Computed properties of InRh2NiC (P4/mmm)

InRh2NiC was modelled from MgRh2NiC (P4/mmm) by replacing Mg by In.

Structure relaxed by r2SCAN in our DFT code. Relaxed separately: the hybrid HSE06 (our DFT code) and PBEsol (our DFT code).

Computing times, on virtual CPUs of a shared AMD EPYC server
Method | k-points | One run
r2SCAN (our DFT code) | 9×9×10 | 42 s on 1 CPU
r2SCAN (VASP) | 9×9×10 | not given
PBEsol (our DFT code) | 9×9×10 | 25 s on 1 CPU
SCAN+rVV10 (VASP) | 9×9×10 | not given
r2SCAN (our DFT code, second run) | 9×9×10 | 57 s on 1 CPU
HSE06 (our DFT code) | 7×7×8 | 60 s on 2 CPUs
HISS (our DFT code) | 7×7×8 | 64 s on 2 CPUs
One run is the wall time to compute the 5-atom cell from scratch, at fixed geometry with those k-points, plus any analysis of its bands, orbitals and charges, which differs between methods.

The properties listed below are for a state with no moment on Ni. The formation energy's elemental references include diamond-cubic C. HSE06 tends to make a metal's bands too wide and its moments too large, so a GGA is often nearer to measurement. The density of states is a broadened average over interpolated bands, and can be 20% or more from the value at the Fermi level itself.

data_InRh2NiC
_symmetry_space_group_name_H-M 'P4/mmm'
_symmetry_Int_Tables_number 123
_cell_length_a 4.074
_cell_length_b 4.074
_cell_length_c 3.885
_cell_angle_alpha 90
_cell_angle_beta 90
_cell_angle_gamma 90
loop_
_atom_site_label
_atom_site_fract_x
_atom_site_fract_y
_atom_site_fract_z
C1 0.5 0.5 0.5
In1 0 0 0
Ni1 0.5 0.5 0
Rh1 0 0.5 0.5

Property | Method and value
Formation energy (eV/atom) | r2SCAN gives −0.156, HSE06 gives −0.260, PBEsol gives −0.140
Volume per atom (Å³) | r2SCAN gives 12.90, HSE06 gives 12.74, PBEsol gives 12.70
Bulk modulus (GPa) | HSE06 gives 230, PBEsol gives 232
Density of states at E_F (states/eV per atom) | r2SCAN gives 0.63, HSE06 gives 0.27, PBEsol gives 0.66
Shear modulus (GPa) | HSE06 gives 74, PBEsol gives 68
Debye temperature from elasticity (K) | HSE06 gives 386, PBEsol gives 371

It has no band gap in r2SCAN, and the states at the Fermi level are mainly Rh d and Ni d. It has none in HSE06 or HISS either.

At 0 K, PBEsol finds no imaginary vibration at the zone centre.